Relaxed structures: PdTe2

A uniaxial stress strained PdTe2 along [0001]. Positive strain is tensile. The atoms and the rest of the lattice relaxed, so that the only stress is the imposed one.

PdTe2 (P-3m1), relaxed in TM (VASP):
{"group": "P-3m1", "cell": {"a": 4.037, "c": 5.106}, "sites": [["Pd", "1a", 0, 0, 0], ["Te", "2d", "1/3", "2/3", 0.2657]]}

PdTe2 (P-3m1), relaxed in AM05 (SIESTA):
{"group": "P-3m1", "cell": {"a": 4.053, "c": 5.128}, "sites": [["Pd", "1a", 0, 0, 0], ["Te", "2d", "1/3", "2/3", 0.2683]]}

PdTe2 (P-3m1), -0.75% uniaxial strain along [0001], relaxed in r2SCAN (our DFT code):
{"group": "P-3m1", "cell": {"a": 4.074, "c": 5.218}, "sites": [["Pd", "1a", 0, 0, 0], ["Te", "2d", "1/3", "2/3", 0.2616]]}

PdTe2 (P-3m1), -0.75% uniaxial strain along [0001], relaxed in PBEsol (VASP):
{"group": "P-3m1", "cell": {"a": 4.047, "c": 5.036}, "sites": [["Pd", "1a", 0, 0, 0], ["Te", "2d", "1/3", "2/3", 0.2675]]}

PdTe2 (P-3m1), -0.75% uniaxial strain along [0001], relaxed in LDA (our DFT code):
{"group": "P-3m1", "cell": {"a": 4.017, "c": 5.004}, "sites": [["Pd", "1a", 0, 0, 0], ["Te", "2d", "1/3", "2/3", 0.2676]]}

PdTe2 (P-3m1), -0.75% uniaxial strain along [0001], relaxed in TM (VASP):
{"group": "P-3m1", "cell": {"a": 4.045, "c": 5.067}, "sites": [["Pd", "1a", 0, 0, 0], ["Te", "2d", "1/3", "2/3", 0.2663]]}

PdTe2 (P-3m1), -0.75% uniaxial strain along [0001], relaxed in HSE06 (our DFT code):
{"group": "P-3m1", "cell": {"a": 4.071, "c": 5.084}, "sites": [["Pd", "1a", 0, 0, 0], ["Te", "2d", "1/3", "2/3", 0.262]]}

PdTe2 (P-3m1), -0.75% uniaxial strain along [0001], relaxed in AM05 (SIESTA):
{"group": "P-3m1", "cell": {"a": 4.063, "c": 5.089}, "sites": [["Pd", "1a", 0, 0, 0], ["Te", "2d", "1/3", "2/3", 0.2686]]}

PdTe2 (P-3m1), -1.5% uniaxial strain along [0001], relaxed in r2SCAN (our DFT code):
{"group": "P-3m1", "cell": {"a": 4.08, "c": 5.179}, "sites": [["Pd", "1a", 0, 0, 0], ["Te", "2d", "1/3", "2/3", 0.2626]]}

PdTe2 (P-3m1), -1.5% uniaxial strain along [0001], relaxed in PBEsol (VASP):
{"group": "P-3m1", "cell": {"a": 4.056, "c": 4.998}, "sites": [["Pd", "1a", 0, 0, 0], ["Te", "2d", "1/3", "2/3", 0.268]]}

PdTe2 (P-3m1), -1.5% uniaxial strain along [0001], relaxed in LDA (our DFT code):
{"group": "P-3m1", "cell": {"a": 4.025, "c": 4.966}, "sites": [["Pd", "1a", 0, 0, 0], ["Te", "2d", "1/3", "2/3", 0.2681]]}

PdTe2 (P-3m1), -1.5% uniaxial strain along [0001], relaxed in TM (VASP):
{"group": "P-3m1", "cell": {"a": 4.053, "c": 5.029}, "sites": [["Pd", "1a", 0, 0, 0], ["Te", "2d", "1/3", "2/3", 0.2669]]}

PdTe2 (P-3m1), -1.5% uniaxial strain along [0001], relaxed in HSE06 (our DFT code):
{"group": "P-3m1", "cell": {"a": 4.078, "c": 5.046}, "sites": [["Pd", "1a", 0, 0, 0], ["Te", "2d", "1/3", "2/3", 0.2627]]}

PdTe2 (P-3m1), -1.5% uniaxial strain along [0001], relaxed in AM05 (SIESTA):
{"group": "P-3m1", "cell": {"a": 4.07, "c": 5.051}, "sites": [["Pd", "1a", 0, 0, 0], ["Te", "2d", "1/3", "2/3", 0.2692]]}

PdTe2 (P-3m1), -2.25% uniaxial strain along [0001], relaxed in r2SCAN (our DFT code):
{"group": "P-3m1", "cell": {"a": 4.087, "c": 5.139}, "sites": [["Pd", "1a", 0, 0, 0], ["Te", "2d", "1/3", "2/3", 0.2635]]}

PdTe2 (P-3m1), -2.25% uniaxial strain along [0001], relaxed in PBEsol (VASP):
{"group": "P-3m1", "cell": {"a": 4.064, "c": 4.96}, "sites": [["Pd", "1a", 0, 0, 0], ["Te", "2d", "1/3", "2/3", 0.2684]]}

PdTe2 (P-3m1), -2.25% uniaxial strain along [0001], relaxed in LDA (our DFT code):
{"group": "P-3m1", "cell": {"a": 4.034, "c": 4.928}, "sites": [["Pd", "1a", 0, 0, 0], ["Te", "2d", "1/3", "2/3", 0.2685]]}

PdTe2 (P-3m1), -2.25% uniaxial strain along [0001], relaxed in TM (VASP):
{"group": "P-3m1", "cell": {"a": 4.061, "c": 4.991}, "sites": [["Pd", "1a", 0, 0, 0], ["Te", "2d", "1/3", "2/3", 0.2674]]}

PdTe2 (P-3m1), -2.25% uniaxial strain along [0001], relaxed in HSE06 (our DFT code):
{"group": "P-3m1", "cell": {"a": 4.086, "c": 5.008}, "sites": [["Pd", "1a", 0, 0, 0], ["Te", "2d", "1/3", "2/3", 0.2632]]}

PdTe2 (P-3m1), -2.25% uniaxial strain along [0001], relaxed in AM05 (SIESTA):
{"group": "P-3m1", "cell": {"a": 4.077, "c": 5.012}, "sites": [["Pd", "1a", 0, 0, 0], ["Te", "2d", "1/3", "2/3", 0.27]]}

PdTe2 (P-3m1), -2.25% uniaxial strain along [0001], other dimensions held, relaxed in r2SCAN (our DFT code):
{"group": "P-3m1", "cell": {"a": 4.068, "c": 5.139}, "sites": [["Pd", "1a", 0, 0, 0], ["Te", "2d", "1/3", "2/3", 0.265]]}

PdTe2 (P-3m1), -2.25% uniaxial strain along [0001], other dimensions held, relaxed in PBEsol (VASP):
{"group": "P-3m1", "cell": {"a": 4.039, "c": 4.96}, "sites": [["Pd", "1a", 0, 0, 0], ["Te", "2d", "1/3", "2/3", 0.2703]]}

PdTe2 (P-3m1), -2.25% uniaxial strain along [0001], other dimensions held, relaxed in LDA (our DFT code):
{"group": "P-3m1", "cell": {"a": 4.009, "c": 4.928}, "sites": [["Pd", "1a", 0, 0, 0], ["Te", "2d", "1/3", "2/3", 0.2704]]}

PdTe2 (P-3m1), -2.25% uniaxial strain along [0001], other dimensions held, relaxed in TM (VASP):
{"group": "P-3m1", "cell": {"a": 4.037, "c": 4.991}, "sites": [["Pd", "1a", 0, 0, 0], ["Te", "2d", "1/3", "2/3", 0.2695]]}

PdTe2 (P-3m1), -2.25% uniaxial strain along [0001], other dimensions held, relaxed in HSE06 (our DFT code):
{"group": "P-3m1", "cell": {"a": 4.064, "c": 5.008}, "sites": [["Pd", "1a", 0, 0, 0], ["Te", "2d", "1/3", "2/3", 0.2647]]}

PdTe2 (P-3m1), -2.25% uniaxial strain along [0001], other dimensions held, relaxed in AM05 (SIESTA):
{"group": "P-3m1", "cell": {"a": 4.053, "c": 5.012}, "sites": [["Pd", "1a", 0, 0, 0], ["Te", "2d", "1/3", "2/3", 0.2713]]}
